Relaxed structures: InSbSe3

In a sheet of InSbSe3, every Se atom was replaced by S or Te. Each began in the structure of InSbSe3, and the atoms and the in-plane lattice relaxed within its symmetry.

A sheet of InSbS3, held on the lattice of InSbSe3, relaxed in PBEsol (VASP):
5
Lattice="3.9881 0 0 -1.9941 3.4538 0 0 0 19.7015" pbc="T T F"
S 0 2.303 7.025
In 1.994 1.151 8.145
S 0 0 9.832
Sb 0 2.303 11.54
S 1.994 1.151 12.885
